Relaxed structures: Bi3N4

A second layer was laid on a sheet of Bi3N4, in different stackings. The atoms and the in-plane lattice relaxed, and the threefold axis kept the layers from sliding.

A sheet of Bi3N4, relaxed in PBE+D3(BJ) (VASP):
7
Lattice="-3.5161 0 0 1.7581 -3.0451 0 0 0 21.3454" pbc="T T F"
N 0 0 6.581
Bi -1.758 -1.015 7.55
N 0 -2.03 9.389
Bi 0 0 10.673
N -1.758 -1.015 11.957
Bi 0 -2.03 13.795
N 0 0 14.764

A sheet of Bi3N4, two layers, parallel, N over Bi, relaxed in PBE+D3(BJ) (VASP):
14
Lattice="-3.5689 0 0 1.7845 -3.0908 0 0 0 31.9042" pbc="T T F"
N 0 0 7.13
Bi -1.784 -1.03 8.061
N 0 -2.061 9.736
Bi 0 0 11.099
N -1.784 -1.03 12.313
Bi 0 -2.061 14.217
N 0 0 15.1
N 0 -2.061 16.804
Bi 0 0 17.687
N -1.784 -1.03 19.592
Bi 0 -2.061 20.805
N 0 0 22.168
Bi -1.784 -1.03 23.844
N 0 -2.061 24.774

A sheet of Bi3N4, two layers, parallel, N over a deeper N, relaxed in PBE+D3(BJ) (VASP):
14
Lattice="-3.5142 0 0 1.7571 -3.0434 0 0 0 31.9042" pbc="T T F"
N 0 0 6.678
Bi -1.757 -1.014 7.649
N 0 -2.029 9.263
Bi 0 0 10.716
N -1.757 -1.014 11.888
Bi 0 -2.029 13.94
N 0 0 14.93
N -1.757 -1.014 16.974
Bi 0 -2.029 17.964
N 0 0 20.016
Bi -1.757 -1.014 21.188
N 0 -2.029 22.641
Bi 0 0 24.256
N -1.757 -1.014 25.226

A sheet of Bi3N4, two layers, turned 180°, N over Bi, relaxed in PBE+D3(BJ) (VASP):
14
Lattice="-3.5456 0 0 1.7728 -3.0706 0 0 0 31.9042" pbc="T T F"
N 0 0 7.062
Bi -1.773 -1.024 8.009
N 0 -2.047 9.631
Bi 0 0 11.058
N -1.773 -1.024 12.233
Bi 0 -2.047 14.236
N 0 0 15.098
N 0 -2.047 16.815
Bi -1.773 -1.024 17.837
N 0 0 19.263
Bi 0 -2.047 20.89
N -1.773 -1.024 22.043
Bi 0 0 24.095
N 0 -2.047 25.061

A sheet of Bi3N4, two layers, turned 180°, N over N, relaxed in PBE+D3(BJ) (VASP):
14
Lattice="-3.5291 0 0 1.7645 -3.0563 0 0 0 32.6042" pbc="T T F"
N 0 0 4.724
Bi -1.765 -1.019 5.691
N 0 -2.038 7.993
Bi 0 0 9.06
N -1.765 -1.019 11.3
Bi 0 -2.038 12.396
N 0 0 15.744
N 0 0 16.86
Bi 0 -2.038 20.208
N -1.765 -1.019 21.305
Bi 0 0 23.544
N 0 -2.038 24.612
Bi -1.765 -1.019 26.913
N 0 0 27.88
